Monoclinic SnZrSi2O7 from first principles

SnZrSi2O7 was derived from SnZrGe2O7 (C2) by replacing Ge by Si.

Structure relaxed by HSE06 in our DFT code. Also run on that structure: LAK (VASP). Relaxed separately: r2SCAN (our DFT code) and the machine-learned potential MACE-MPA-0.

Computing times, on virtual CPUs of a shared AMD EPYC server
Method | k-points | One run
HSE06 (our DFT code) | 5×5×6 | 96 s on 2 CPUs
r2SCAN (our DFT code) | 5×5×6 | 63 s on 1 CPU
LAK (VASP) | 5×5×6 | not given
mTASK (VASP) | 5×5×6 | not given
B3LYP (VASP) | 3×3×3 | not given
HSE06+BSE (VASP) | 5×5×6 | not given
MACE-MPA-0 | n/a | under 1 s on 1 CPU
One run is the wall time to compute the 11-atom cell from scratch, at fixed geometry with those k-points, plus any analysis of its bands, orbitals and charges, which differs between methods. The time of a method with +BSE in its name includes its semilocal bands and screening, but not the run whose gap it borrows.

Property | Method and value
Band gap (eV) | HSE06 gives 4.19, r2SCAN gives 3.49, LAK gives 3.54
Formation energy (eV/atom) | HSE06 gives −2.723, r2SCAN gives −2.847, MACE-MPA-0 gives −2.792
Volume per atom (Å³) | HSE06 gives 12.81, r2SCAN gives 12.78, MACE-MPA-0 gives 13.29
Bulk modulus (GPa) | MACE-MPA-0 gives 116
Harmonic-mean electron mass (m_e) | r2SCAN gives 1.248, LAK gives 1.249
Shear modulus (GPa) | MACE-MPA-0 gives 56
Debye temperature from elasticity (K) | MACE-MPA-0 gives 507
Highest TO phonon at Γ (cm⁻¹) | HSE06 gives 1029, r2SCAN gives 1028, MACE-MPA-0 gives 976

In HSE06 the gap is direct. Excitons were added by the Bethe-Salpeter equation (HSE06+BSE, in VASP), on PBEsol bands moved rigidly to the gap of HSE06. The equation's k-mesh and limited bands can put its refractive index 5% off, or 10% near the absorption edge. HSE06's gap is often 1 to 3 eV too narrow in a wide-gap crystal, and about 1 eV in a thin film, which puts the excitons too low by as much, and an index up to 15% too high. In HSE06+BSE, the mean refractive index at 589 nm is 2.18.

At 0 K, HSE06 finds no imaginary vibration at the zone centre.

The crystal is monoclinic (C2). Its primitive cell in POSCAR format:
SnZrSi2O7
1.0
3.5083 -4.3811 0.0045
3.5083 4.3811 0.0045
-0.8617 0 4.5837
O Si Zr Sn
7 2 1 1
Direct
0.3716 0.6284 0.5
0.9443 0.3295 0.2671
0.6705 0.0557 0.7329
0.3393 0.0206 0.239
0.9794 0.6607 0.761
0.1633 0.2592 0.7635
0.7408 0.8367 0.2365
0.5279 0.8923 0.4257
0.1077 0.4721 0.5743
0.9993 0.0007 0
0.6099 0.3901 0

Zr has 6 O at 2.05 to 2.21 Å; Si has 4 O at 1.63 to 1.64 Å; Sn has 6 O at 2.24 to 2.72 Å.